Relaxed structures: CsRbLi4As2

In CsRbLi4As2, a fraction x of the As atoms was replaced by P. Every composition used one cell of 8 atoms with 2 of these sites, and the atoms and the lattice relaxed.

CsRbLi4As2 (Pmm2), relaxed in PBEsol (GPAW):
{"group": "Pmm2", "cell": {"a": 4.48, "b": 6.926, "c": 6.593}, "sites": [["As", "1b", 0, 0.5, 0.7392], ["As", "1c", 0.5, 0, 0.458], ["Cs", "1a", 0, 0, 0.0016], ["Li", "2g", 0, 0.1896, 0.5123], ["Li", "2h", 0.5, 0.3112, 0.6814], ["Rb", "1d", 0.5, 0.5, 0.1931]]}

CsRbLi4As2 (Pmm2), relaxed in rVV10+SOC (our DFT code):
{"group": "Pmm2", "cell": {"a": 4.495, "b": 6.989, "c": 6.663}, "sites": [["As", "1b", 0, 0.5, 0.7355], ["As", "1c", 0.5, 0, 0.4624], ["Cs", "1a", 0, 0, 0.0038], ["Li", "2g", 0, 0.1883, 0.5148], ["Li", "2h", 0.5, 0.3127, 0.6787], ["Rb", "1d", 0.5, 0.5, 0.1907]]}

CsRbLi4As2 (Pmm2), relaxed in rSCAN (GPAW):
{"group": "Pmm2", "cell": {"a": 4.49, "b": 7.035, "c": 6.653}, "sites": [["As", "1b", 0, 0.5, 0.7301], ["As", "1c", 0.5, 0, 0.4673], ["Cs", "1a", 0, 0, 0.0036], ["Li", "2g", 0, 0.1866, 0.5173], ["Li", "2h", 0.5, 0.3142, 0.6762], ["Rb", "1d", 0.5, 0.5, 0.1913]]}

CsRbLi4As2 (Pmm2), relaxed in PBEsol+D3(BJ) (SIESTA):
{"group": "Pmm2", "cell": {"a": 4.408, "b": 6.712, "c": 6.412}, "sites": [["As", "1b", 0, 0.5, 0.7493], ["As", "1c", 0.5, 0, 0.4472], ["Cs", "1a", 0, 0, 0.9962], ["Li", "2g", 0, 0.1948, 0.5031], ["Li", "2h", 0.5, 0.306, 0.6905], ["Rb", "1d", 0.5, 0.5, 0.1994]]}

CsRbLi4AsP (Pmm2), relaxed in PBEsol (GPAW):
{"group": "Pmm2", "cell": {"a": 4.418, "b": 6.821, "c": 6.553}, "sites": [["As", "1c", 0.5, 0, 0.4572], ["Cs", "1a", 0, 0, 0], ["Li", "2g", 0, 0.1941, 0.515], ["Li", "2h", 0.5, 0.3153, 0.6835], ["P", "1b", 0, 0.5, 0.7352], ["Rb", "1d", 0.5, 0.5, 0.19]]}

CsRbLi4AsP (Pmm2), relaxed in r2SCAN (our DFT code):
{"group": "Pmm2", "cell": {"a": 4.419, "b": 6.922, "c": 6.598}, "sites": [["As", "1c", 0.5, 0, 0.4671], ["Cs", "1a", 0, 0, 0.0021], ["Li", "2g", 0, 0.1908, 0.5195], ["Li", "2h", 0.5, 0.3182, 0.6781], ["P", "1b", 0, 0.5, 0.7252], ["Rb", "1d", 0.5, 0.5, 0.1895]]}

CsRbLi4AsP (Pmm2), relaxed in rVV10+SOC (our DFT code):
{"group": "Pmm2", "cell": {"a": 4.424, "b": 6.876, "c": 6.618}, "sites": [["As", "1c", 0.5, 0, 0.4618], ["Cs", "1a", 0, 0, 0.002], ["Li", "2g", 0, 0.1934, 0.518], ["Li", "2h", 0.5, 0.3175, 0.6808], ["P", "1b", 0, 0.5, 0.7302], ["Rb", "1d", 0.5, 0.5, 0.1876]]}

CsRbLi4AsP (Pmm2), relaxed in rSCAN (GPAW):
{"group": "Pmm2", "cell": {"a": 4.427, "b": 6.926, "c": 6.609}, "sites": [["As", "1c", 0.5, 0, 0.4663], ["Cs", "1a", 0, 0, 0.0021], ["Li", "2g", 0, 0.1911, 0.5197], ["Li", "2h", 0.5, 0.3182, 0.6781], ["P", "1b", 0, 0.5, 0.7263], ["Rb", "1d", 0.5, 0.5, 0.1888]]}

CsRbLi4AsP (Pmm2), relaxed in PBEsol+D3(BJ) (SIESTA):
{"group": "Pmm2", "cell": {"a": 4.352, "b": 6.616, "c": 6.378}, "sites": [["As", "1c", 0.5, 0, 0.4468], ["Cs", "1a", 0, 0, 0.995], ["Li", "2g", 0, 0.1993, 0.5062], ["Li", "2h", 0.5, 0.31, 0.6922], ["P", "1b", 0, 0.5, 0.7458], ["Rb", "1d", 0.5, 0.5, 0.1947]]}

CsRbLi4P2 (Pmm2), relaxed in PBEsol (GPAW):
{"group": "Pmm2", "cell": {"a": 4.353, "b": 6.765, "c": 6.465}, "sites": [["Cs", "1a", 0, 0, 0.0038], ["Li", "2g", 0, 0.1887, 0.5136], ["Li", "2h", 0.5, 0.312, 0.68], ["P", "1b", 0, 0.5, 0.7328], ["P", "1c", 0.5, 0, 0.4642], ["Rb", "1d", 0.5, 0.5, 0.1913]]}

CsRbLi4P2 (Pmm2), relaxed in r2SCAN (our DFT code):
{"group": "Pmm2", "cell": {"a": 4.355, "b": 6.865, "c": 6.515}, "sites": [["Cs", "1a", 0, 0, 0.0055], ["Li", "2g", 0, 0.1856, 0.5186], ["Li", "2h", 0.5, 0.315, 0.6748], ["P", "1b", 0, 0.5, 0.7227], ["P", "1c", 0.5, 0, 0.4739], ["Rb", "1d", 0.5, 0.5, 0.1903]]}

CsRbLi4P2 (Pmm2), relaxed in rVV10+SOC (our DFT code):
{"group": "Pmm2", "cell": {"a": 4.35, "b": 6.816, "c": 6.521}, "sites": [["Cs", "1a", 0, 0, 0.0064], ["Li", "2g", 0, 0.1869, 0.5168], ["Li", "2h", 0.5, 0.3139, 0.6765], ["P", "1b", 0, 0.5, 0.727], ["P", "1c", 0.5, 0, 0.4702], ["Rb", "1d", 0.5, 0.5, 0.189]]}
